Relaxed structures: BaAgBiS3

Films of BaAgBiS3 were cut with (001), (010) or (100) faces. Each has the bulk's composition, and bare surfaces. Indices refer to the conventional cell of the ordered crystal (P21/m). The in-plane lattice was held at the bulk's, and all atoms relaxed.

BaAgBiS3 (P21/m), relaxed in HSE06:
{"group": "P2_1/m", "cell": {"a": 8.569, "b": 4.164, "c": 9.173, "beta": 104.84}, "sites": [["Ag", "2e", 0.092, 0.75, 0.0916], ["Ba", "2e", 0.1968, 0.75, 0.7447], ["Bi", "2e", 0.3274, 0.25, 0.3441], ["S", "2e", 0.111, 0.75, 0.3772], ["S", "2e", 0.2352, 0.25, 0.0149], ["S", "2e", 0.4433, 0.25, 0.6531]]}

The (001) surface of BaAgBiS3 (P21/m), 8.8 Å film, relaxed in HSE06:
12
Lattice="8.5698 0 0 0 4.1651 0 0 0 19.6082" pbc="T T F"
S 6.363 1.041 6.531
S 2.369 1.041 6.766
Bi 4.199 3.124 6.897
Ba 0.027 3.124 7.535
Ag 5.775 1.041 8.948
S 4.259 3.124 9.525
S 8.251 1.041 10.084
Ag 6.735 3.124 10.66
Ba 3.914 1.041 12.074
Bi 8.311 1.041 12.711
S 1.571 3.124 12.842
S 6.148 3.124 13.077

The (001) surface of BaAgBiS3 (P21/m), 8.8 Å film, relaxed in PBEsol:
12
Lattice="8.4487 0 0 0 4.1153 0 0 0 19.6082" pbc="T T F"
S 6.251 1.029 6.548
S 2.285 1.029 6.796
Bi 4.133 3.086 6.927
Ba 0.011 3.086 7.583
Ag 5.696 1.029 8.951
S 4.202 3.086 9.578
S 8.132 1.029 10.031
Ag 6.638 3.086 10.657
Ba 3.874 1.029 12.025
Bi 8.2 1.029 12.681
S 1.599 3.086 12.812
S 6.083 3.086 13.06

The (001) surface of BaAgBiS3 (P21/m), 8.8 Å film, relaxed in r2SCAN:
12
Lattice="8.5567 0 0 0 4.1716 0 0 0 19.6082" pbc="T T F"
S 6.369 1.043 6.54
S 2.368 1.043 6.743
Bi 4.21 3.129 6.876
Ba 0.057 3.129 7.558
Ag 5.783 1.043 8.965
S 4.236 3.129 9.518
S 8.256 1.043 10.09
Ag 6.708 3.129 10.644
Ba 3.878 1.043 12.051
Bi 8.282 1.043 12.733
S 1.567 3.129 12.865
S 6.122 3.129 13.068

The (001) surface of BaAgBiS3 (P21/m), 8.8 Å film, relaxed in r2SCAN+D3(BJ)-ATM:
12
Lattice="8.473 0 0 0 4.1579 0 0 0 19.6082" pbc="T T F"
S 6.338 1.039 6.549
S 2.355 1.039 6.731
Bi 4.194 3.118 6.861
Ba 0.091 3.118 7.588
Ag 5.728 1.039 8.967
S 4.174 3.118 9.503
S 8.195 1.039 10.105
Ag 6.641 3.118 10.641
Ba 3.805 1.039 12.02
Bi 8.175 1.039 12.747
S 1.542 3.118 12.877
S 6.032 3.118 13.059

The (010) surface of BaAgBiS3 (P21/m), 8.2 Å film, relaxed in HSE06:
24
Lattice="9.1711 -0.0186 0 -2.1751 8.2891 0 0 0 19.1728" pbc="T T F"
S 0.953 0.841 5.638
Ag 5.844 8.129 5.847
S 5.232 3.729 6.534
Ba 0.545 6.864 6.613
S 3.739 7.354 6.565
Bi 2.75 2.795 6.802
Ag 0.517 0.738 8.235
Bi 4.724 5.617 8.297
Ba 6.336 1.615 8.43
S 3.309 0.973 8.535
S 1.962 4.643 8.452
S 7.372 6.394 8.802
S -0.376 1.876 10.37
S 3.687 7.298 10.638
S 5.034 3.628 10.721
Ba 0.66 6.656 10.743
Bi 2.272 2.653 10.876
Ag 6.479 7.533 10.938
Bi 4.246 5.475 12.371
S 3.257 0.917 12.608
Ba 6.451 1.407 12.56
S 1.764 4.541 12.639
Ag 1.152 0.141 13.326
S 6.043 7.43 13.535

The (010) surface of BaAgBiS3 (P21/m), 8.2 Å film, relaxed in PBEsol:
24
Lattice="9.0503 0.0005 0 -2.1294 8.1759 0 0 0 19.1728" pbc="T T F"
S 0.922 0.78 5.694
Ag 5.786 7.969 5.992
S 5.069 3.638 6.488
S 3.634 7.262 6.529
Ba 0.551 6.729 6.7
Bi 2.609 2.712 6.899
Ag 0.523 0.667 8.285
Bi 4.632 5.53 8.298
Ba 6.249 1.586 8.372
S 3.254 0.898 8.637
S 1.926 4.616 8.596
S 7.31 6.287 8.864
S -0.389 1.89 10.309
S 3.666 7.279 10.536
S 4.995 3.56 10.577
Ba 0.672 6.591 10.801
Bi 2.289 2.647 10.875
Ag 6.397 7.51 10.888
Bi 4.311 5.464 12.274
Ba 6.37 1.447 12.473
S 3.287 0.915 12.644
S 1.852 4.538 12.685
Ag 1.135 0.208 13.18
S 5.998 7.397 13.478

The (010) surface of BaAgBiS3 (P21/m), 8.2 Å film, relaxed in r2SCAN:
24
Lattice="9.1965 -0.0384 0 -2.199 8.2694 0 0 0 19.1728" pbc="T T F"
S 0.941 0.823 5.619
Ag 5.838 8.095 5.923
S 5.217 3.7 6.507
S 3.703 7.331 6.537
Ba 0.511 6.809 6.606
Bi 2.721 2.755 6.806
Ag 0.495 0.725 8.232
Bi 4.706 5.589 8.284
Ba 6.343 1.601 8.426
S 1.941 4.618 8.478
S 3.298 0.932 8.553
S 7.373 6.343 8.812
S -0.376 1.888 10.361
S 3.699 7.299 10.62
S 5.057 3.613 10.694
Ba 0.654 6.63 10.746
Bi 2.291 2.642 10.889
Ag 6.502 7.506 10.941
Bi 4.276 5.476 12.367
S 3.295 0.9 12.635
Ba 6.486 1.422 12.567
S 1.78 4.531 12.666
Ag 1.159 0.136 13.25
S 6.057 7.408 13.554

The (010) surface of BaAgBiS3 (P21/m), 8.2 Å film, relaxed in r2SCAN+D3(BJ)-ATM:
24
Lattice="9.1675 -0.0467 0 -2.1999 8.1827 0 0 0 19.1728" pbc="T T F"
S 0.933 0.813 5.622
Ag 5.8 8.001 5.931
S 5.212 3.661 6.504
S 3.657 7.259 6.538
Ba 0.489 6.699 6.603
Bi 2.713 2.714 6.804
Ag 0.496 0.72 8.236
Bi 4.682 5.528 8.291
Ba 6.327 1.586 8.435
S 1.92 4.555 8.493
S 3.286 0.9 8.555
S 7.34 6.248 8.815
S -0.372 1.888 10.358
S 3.682 7.236 10.618
S 5.048 3.58 10.68
Ba 0.64 6.55 10.737
Bi 2.286 2.608 10.882
Ag 6.472 7.416 10.937
Bi 4.254 5.422 12.368
S 3.311 0.877 12.634
Ba 6.478 1.437 12.57
S 1.756 4.475 12.669
Ag 1.168 0.135 13.242
S 6.035 7.323 13.551

The (100) surface of BaAgBiS3 (P21/m), 8.2 Å film, relaxed in HSE06:
12
Lattice="4.1651 0 0 0 9.1712 0 0 0 20.2366" pbc="T T F"
S 3.124 1.868 6.395
Bi 3.124 4.054 7.451
Ba 1.041 0.43 8.208
S 3.124 7.34 8.215
S 1.041 3.648 9.116
Ag 1.041 6.306 9.357
Ag 3.124 7.719 10.88
S 3.124 1.206 11.121
Ba 3.124 4.424 12.029
S 1.041 6.686 12.022
Bi 1.041 0.801 12.786
S 1.041 2.987 13.842

The (100) surface of BaAgBiS3 (P21/m), 8.2 Å film, relaxed in PBEsol:
12
Lattice="4.1153 0 0 0 9.0503 0 0 0 20.2366" pbc="T T F"
S 3.086 1.863 6.505
Bi 3.086 4.037 7.644
S 3.086 7.183 8.229
Ba 1.029 0.428 8.279
S 1.029 3.572 9.345
Ag 1.029 6.192 9.384
S 3.086 1.218 10.891
Ag 3.086 7.648 10.853
Ba 3.086 4.363 11.957
S 1.029 6.657 12.007
Bi 1.029 0.753 12.592
S 1.029 2.927 13.731

The (100) surface of BaAgBiS3 (P21/m), 8.2 Å film, relaxed in r2SCAN:
12
Lattice="4.1716 0 0 0 9.1965 0 0 0 20.2366" pbc="T T F"
S 3.129 1.904 6.44
Bi 3.129 4.095 7.512
S 3.129 7.356 8.199
Ba 1.043 0.451 8.258
S 1.043 3.68 9.203
Ag 1.043 6.351 9.366
Ag 3.129 7.714 10.871
S 3.129 1.188 11.033
Ba 3.129 4.417 11.979
S 1.043 6.708 12.038
Bi 1.043 0.773 12.724
S 1.043 2.964 13.797

The (100) surface of BaAgBiS3 (P21/m), 8.2 Å film, relaxed in r2SCAN+D3(BJ)-ATM:
12
Lattice="4.1579 0 0 0 9.1676 0 0 0 20.2366" pbc="T T F"
S 3.118 1.904 6.459
Bi 3.118 4.088 7.546
S 3.118 7.324 8.2
Ba 1.039 0.45 8.268
S 1.039 3.659 9.24
Ag 1.039 6.322 9.373
Ag 3.118 7.698 10.864
S 3.118 1.194 10.996
Ba 3.118 4.403 11.969
S 1.039 6.696 12.037
Bi 1.039 0.765 12.691
S 1.039 2.949 13.778
